Trigonal Ba3SnTa2O9 from first principles

Ba3SnTa2O9 was modelled from Ba3SrTa2O9 (P-3m1) by replacing Sr by Sn.

VASP relaxed the cell in PBEsol, with PBE PAW potentials (O, Sn_d, Ba_sv, Ta_pv), a 520 eV cutoff, Gaussian smearing of 0.02 eV. That geometry also served for the hybrid HSE06@PBE (GPAW). A copy was also relaxed with the machine-learned potential MACE-MPA-0.

Computing times, on virtual CPUs of a shared server
Method | k-points | One run
PBEsol (VASP) | 5×5×4 | not given
r2SCAN (VASP) | 5×5×4 | not given
HSE06@PBE (GPAW) | 3×3×2 | 3.3 min on 6 CPUs
MACE-MPA-0 | n/a | under 1 s on 1 CPU
One run is the wall time to compute the 15-atom cell from scratch, at fixed geometry with those k-points, plus any analysis of its bands, orbitals and charges, which differs between methods.

A machine-learned potential finds that this structure, once disturbed, distorts and gains at least 13 meV per atom.

{"space_group": "P-3m1 (No. 164)", "abc_angstrom": [5.899, 5.899, 7.625], "angles": [90, 90, 120], "sites": [["O", "3e", 0, 0.5, 0], ["O", "6i", 0.1747, 0.3494, 0.2959], ["Sn", "1b", 0, 0, 0.5], ["Ba", "2d", 0.6667, 0.3333, 0.313], ["Ba", "1a", 0, 0, 0], ["Ta", "2d", 0.3333, 0.6667, 0.1621]]}

Ta has 6 O at 1.92 to 2.10 Å; Sn has 6 O at 2.37 Å.

At 0 K, MACE-MPA-0 finds it unstable, with imaginary vibration at the zone centre (down to 101i cm⁻¹).

Property | Method and value
Band gap (eV) | PBEsol gives 1.46, HSE06@PBE gives 2.62
Formation energy (eV/atom) | PBEsol gives −2.786, MACE-MPA-0 gives −2.845
Volume per atom (Å³) | PBEsol gives 15.32, MACE-MPA-0 gives 16.08
Bulk modulus (GPa) | MACE-MPA-0 gives 107
Harmonic-mean hole mass (m_e) | PBEsol gives 0.50

In PBEsol the gap is direct; the valence edge is mainly O p and Sn s; the conduction edge is mainly Ta d.